Relaxed structures: Ga3AlP4

In Ga3AlP4 at 1.5 GPa, every P atom was replaced by N, As or Sb. Each began in the structure of Ga3AlP4, and the atoms and the lattice relaxed at 1.5 GPa within its symmetry.

Ga3AlN4 (Amm2), at 1.5 GPa, relaxed in PBEsol (VASP):
{"group": "Amm2", "cell": {"a": 3.152, "b": 6.302, "c": 8.904}, "sites": [["Al", "2b", 0.5, 0, 0.4996], ["Ga", "2b", 0.5, 0, 0.0004], ["Ga", "4d", 0, 0.2496, 0.25], ["N", "2a", 0, 0, 0.38], ["N", "2a", 0, 0, 0.8751], ["N", "4e", 0.5, 0.2451, 0.6225]]}

Ga3AlAs4 (Amm2), at 1.5 GPa, relaxed in PBEsol (VASP):
{"group": "Amm2", "cell": {"a": 3.983, "b": 7.965, "c": 11.252}, "sites": [["Al", "2b", 0.5, 0, 0.4997], ["As", "2a", 0, 0, 0.3749], ["As", "2a", 0, 0, 0.8751], ["As", "4e", 0.5, 0.25, 0.625], ["Ga", "2b", 0.5, 0, 0.0003], ["Ga", "4d", 0, 0.2498, 0.25]]}

Ga3AlSb4 (Amm2), at 1.5 GPa, relaxed in PBEsol (VASP):
{"group": "Amm2", "cell": {"a": 4.297, "b": 8.594, "c": 12.137}, "sites": [["Al", "2b", 0.5, 0, 0.4999], ["Ga", "2b", 0.5, 0, 0.0001], ["Ga", "4d", 0, 0.25, 0.25], ["Sb", "2a", 0, 0, 0.374], ["Sb", "2a", 0, 0, 0.875], ["Sb", "4e", 0.5, 0.2491, 0.1255]]}
